Relaxed structures: RbNaCdO2

In RbNaCdO2, every Rb atom was replaced by K, Cs or Tl. Each began in the structure of RbNaCdO2, and the atoms and the lattice relaxed within its symmetry.

RbNaCdO2 (C2/m), relaxed in HSE06 (our DFT code):
{"group": "C2/m", "cell": {"a": 12.589, "b": 3.783, "c": 9.173, "beta": 124.37}, "sites": [["Cd", "4i", 0.0539, 0, 0.6897], ["Na", "4i", 0.1513, 0.5, 0.425], ["O", "4i", 0.0654, 0.5, 0.8228], ["O", "4i", 0.1588, 0, 0.5642], ["Rb", "4i", 0.1731, 0, 0.1216]]}

RbNaCdO2 (C2/m), relaxed in PBEsol (our DFT code):
{"group": "C2/m", "cell": {"a": 12.603, "b": 3.764, "c": 9.12, "beta": 124.99}, "sites": [["Cd", "4i", 0.0558, 0, 0.6903], ["Na", "4i", 0.1491, 0.5, 0.4205], ["O", "4i", 0.0699, 0.5, 0.8279], ["O", "4i", 0.1606, 0, 0.5655], ["Rb", "4i", 0.1743, 0, 0.1204]]}

RbNaCdO2 (C2/m), relaxed in r2SCAN (our DFT code):
{"group": "C2/m", "cell": {"a": 12.503, "b": 3.774, "c": 9.106, "beta": 124.18}, "sites": [["Cd", "4i", 0.0548, 0, 0.6915], ["Na", "4i", 0.1505, 0.5, 0.4233], ["O", "4i", 0.0646, 0.5, 0.8265], ["O", "4i", 0.1597, 0, 0.5642], ["Rb", "4i", 0.1709, 0, 0.1231]]}

RbNaCdO2 (C2/m), relaxed in B3LYP (our DFT code):
{"group": "C2/m", "cell": {"a": 12.665, "b": 3.824, "c": 9.274, "beta": 124.01}, "sites": [["Cd", "4i", 0.0535, 0, 0.6895], ["Na", "4i", 0.1522, 0.5, 0.4282], ["O", "4i", 0.0629, 0.5, 0.8206], ["O", "4i", 0.1595, 0, 0.5649], ["Rb", "4i", 0.172, 0, 0.1213]]}

RbNaCdO2 (C2/m), relaxed in LDA (CP2K):
{"group": "C2/m", "cell": {"a": 12.304, "b": 3.725, "c": 8.944, "beta": 124.59}, "sites": [["Cd", "4i", 0.0576, 0, 0.6949], ["Na", "4i", 0.1483, 0.5, 0.4219], ["O", "4i", 0.0685, 0.5, 0.8336], ["O", "4i", 0.1623, 0, 0.5661], ["Rb", "4i", 0.17, 0, 0.124]]}

KNaCdO2 (C2/m), relaxed in PBEsol (our DFT code) (doubtful: two programs disagree under PBEsol):
{"group": "C2/m", "cell": {"a": 12.762, "b": 3.714, "c": 9.024, "beta": 127.24}, "sites": [["Cd", "4i", 0.0599, 0, 0.6944], ["K", "4i", 0.1826, 0, 0.1206], ["Na", "4i", 0.1464, 0.5, 0.4116], ["O", "4i", 0.0792, 0.5, 0.8399], ["O", "4i", 0.1641, 0, 0.5713]]}

KNaCdO2 (C2/m), relaxed in r2SCAN (our DFT code) (doubtful: two programs disagree under PBEsol):
{"group": "C2/m", "cell": {"a": 12.664, "b": 3.724, "c": 9.017, "beta": 126.93}, "sites": [["Cd", "4i", 0.0606, 0, 0.6967], ["K", "4i", 0.1786, 0, 0.1221], ["Na", "4i", 0.1474, 0.5, 0.414], ["O", "4i", 0.0765, 0.5, 0.84], ["O", "4i", 0.1638, 0, 0.5703]]}

KNaCdO2 (C2/m), relaxed in B3LYP (our DFT code):
{"group": "C2/m", "cell": {"a": 12.788, "b": 3.772, "c": 9.148, "beta": 126.44}, "sites": [["Cd", "4i", 0.0586, 0, 0.6949], ["K", "4i", 0.1797, 0, 0.1205], ["Na", "4i", 0.1495, 0.5, 0.4191], ["O", "4i", 0.0736, 0.5, 0.8341], ["O", "4i", 0.1632, 0, 0.5706]]}

KNaCdO2 (C2/m), relaxed in LDA (CP2K):
{"group": "C2/m", "cell": {"a": 12.505, "b": 3.67, "c": 8.852, "beta": 127.43}, "sites": [["Cd", "4i", 0.0631, 0, 0.6999], ["K", "4i", 0.1794, 0, 0.1239], ["Na", "4i", 0.1454, 0.5, 0.4107], ["O", "4i", 0.0809, 0.5, 0.8482], ["O", "4i", 0.1663, 0, 0.5724]]}

CsNaCdO2 (C2/m), relaxed in HSE06 (our DFT code):
{"group": "C2/m", "cell": {"a": 12.562, "b": 3.845, "c": 9.306, "beta": 121.68}, "sites": [["Cd", "4i", 0.0474, 0, 0.683], ["Cs", "4i", 0.172, 0, 0.1253], ["Na", "4i", 0.1536, 0.5, 0.4323], ["O", "4i", 0.0549, 0.5, 0.8079], ["O", "4i", 0.1546, 0, 0.5577]]}

CsNaCdO2 (C2/m), relaxed in PBEsol (our DFT code):
{"group": "C2/m", "cell": {"a": 12.547, "b": 3.818, "c": 9.212, "beta": 122.37}, "sites": [["Cd", "4i", 0.0501, 0, 0.6851], ["Cs", "4i", 0.1715, 0, 0.1229], ["Na", "4i", 0.1514, 0.5, 0.4269], ["O", "4i", 0.0601, 0.5, 0.8154], ["O", "4i", 0.1558, 0, 0.5583]]}

CsNaCdO2 (C2/m), relaxed in r2SCAN (our DFT code):
{"group": "C2/m", "cell": {"a": 12.472, "b": 3.836, "c": 9.223, "beta": 121.03}, "sites": [["Cd", "4i", 0.0472, 0, 0.6843], ["Cs", "4i", 0.1705, 0, 0.1265], ["Na", "4i", 0.1535, 0.5, 0.4313], ["O", "4i", 0.0516, 0.5, 0.8102], ["O", "4i", 0.1551, 0, 0.5575]]}

CsNaCdO2 (C2/m), relaxed in B3LYP (our DFT code):
{"group": "C2/m", "cell": {"a": 12.658, "b": 3.89, "c": 9.453, "beta": 121.21}, "sites": [["Cd", "4i", 0.0463, 0, 0.6818], ["Cs", "4i", 0.1714, 0, 0.1263], ["Na", "4i", 0.1546, 0.5, 0.4364], ["O", "4i", 0.0512, 0.5, 0.8035], ["O", "4i", 0.1553, 0, 0.5586]]}

CsNaCdO2 (C2/m), relaxed in LDA (CP2K):
{"group": "C2/m", "cell": {"a": 12.212, "b": 3.787, "c": 9.053, "beta": 120.92}, "sites": [["Cd", "4i", 0.0491, 0, 0.6883], ["Cs", "4i", 0.1691, 0, 0.1275], ["Na", "4i", 0.1524, 0.5, 0.4316], ["O", "4i", 0.0522, 0.5, 0.8165], ["O", "4i", 0.1568, 0, 0.5589]]}

TlNaCdO2 (C2/m), relaxed in PBEsol (our DFT code) (doubtful: two programs disagree under PBEsol):
{"group": "C2/m", "cell": {"a": 12.567, "b": 3.536, "c": 9.483, "beta": 122.61}, "sites": [["Cd", "4i", 0.0786, 0, 0.6819], ["Na", "4i", 0.1531, 0.5, 0.3771], ["O", "4i", 0.1247, 0.5, 0.8589], ["O", "4i", 0.1281, 0, 0.4994], ["Tl", "4i", 0.1559, 0, 0.0666]]}

TlNaCdO2 (C2/m), relaxed in r2SCAN (our DFT code) (doubtful: two programs disagree under PBEsol):
{"group": "C2/m", "cell": {"a": 12.649, "b": 3.533, "c": 9.419, "beta": 121.4}, "sites": [["Cd", "4i", 0.0757, 0, 0.6818], ["Na", "4i", 0.158, 0.5, 0.3804], ["O", "4i", 0.1266, 0, 0.4969], ["O", "4i", 0.1283, 0.5, 0.8619], ["Tl", "4i", 0.1571, 0, 0.0702]]}

TlNaCdO2 (C2/m), relaxed in B3LYP (our DFT code):
{"group": "C2/m", "cell": {"a": 12.905, "b": 3.623, "c": 9.573, "beta": 119.95}, "sites": [["Cd", "4i", 0.0737, 0, 0.679], ["Na", "4i", 0.1626, 0.5, 0.3936], ["O", "4i", 0.1237, 0, 0.4923], ["O", "4i", 0.132, 0.5, 0.853], ["Tl", "4i", 0.1561, 0, 0.0637]]}

TlNaCdO2 (C2/m), relaxed in LDA (CP2K):
{"group": "C2/m", "cell": {"a": 12.306, "b": 3.495, "c": 9.292, "beta": 122.0}, "sites": [["Cd", "4i", 0.0771, 0, 0.6845], ["Na", "4i", 0.1535, 0.5, 0.3761], ["O", "4i", 0.1252, 0.5, 0.8653], ["O", "4i", 0.1298, 0, 0.5006], ["Tl", "4i", 0.156, 0, 0.0746]]}

KNaCdO2 (C2/m), held on the lattice of RbNaCdO2, relaxed in HSE06 (our DFT code):
{"group": "C2/m", "cell": {"a": 12.588, "b": 3.784, "c": 9.173, "beta": 124.37}, "sites": [["Cd", "4i", 0.0551, 0, 0.6908], ["K", "4i", 0.1816, 0, 0.1163], ["Na", "4i", 0.1504, 0.5, 0.4212], ["O", "4i", 0.073, 0.5, 0.8292], ["O", "4i", 0.1586, 0, 0.5637]]}

KNaCdO2 (C2/m), held on the lattice of RbNaCdO2, relaxed in PBEsol (our DFT code):
{"group": "C2/m", "cell": {"a": 12.603, "b": 3.764, "c": 9.12, "beta": 124.99}, "sites": [["Cd", "4i", 0.0567, 0, 0.6913], ["K", "4i", 0.1829, 0, 0.1158], ["Na", "4i", 0.1482, 0.5, 0.4168], ["O", "4i", 0.0763, 0.5, 0.8338], ["O", "4i", 0.1606, 0, 0.5656]]}

KNaCdO2 (C2/m), held on the lattice of RbNaCdO2, relaxed in r2SCAN (our DFT code):
{"group": "C2/m", "cell": {"a": 12.501, "b": 3.774, "c": 9.107, "beta": 124.18}, "sites": [["Cd", "4i", 0.0561, 0, 0.6926], ["K", "4i", 0.1797, 0, 0.1174], ["Na", "4i", 0.1494, 0.5, 0.4192], ["O", "4i", 0.0726, 0.5, 0.8331], ["O", "4i", 0.1599, 0, 0.5643]]}

KNaCdO2 (C2/m), held on the lattice of RbNaCdO2, relaxed in B3LYP (our DFT code):
{"group": "C2/m", "cell": {"a": 12.667, "b": 3.824, "c": 9.275, "beta": 124.01}, "sites": [["Cd", "4i", 0.0552, 0, 0.6908], ["K", "4i", 0.181, 0, 0.1151], ["Na", "4i", 0.1512, 0.5, 0.4238], ["O", "4i", 0.0724, 0.5, 0.8282], ["O", "4i", 0.1588, 0, 0.5632]]}

KNaCdO2 (C2/m), held on the lattice of RbNaCdO2, relaxed in LDA (CP2K):
{"group": "C2/m", "cell": {"a": 12.307, "b": 3.725, "c": 8.945, "beta": 124.6}, "sites": [["Cd", "4i", 0.0579, 0, 0.6955], ["K", "4i", 0.1809, 0, 0.1183], ["Na", "4i", 0.1476, 0.5, 0.4164], ["O", "4i", 0.0769, 0.5, 0.8408], ["O", "4i", 0.1622, 0, 0.5663]]}
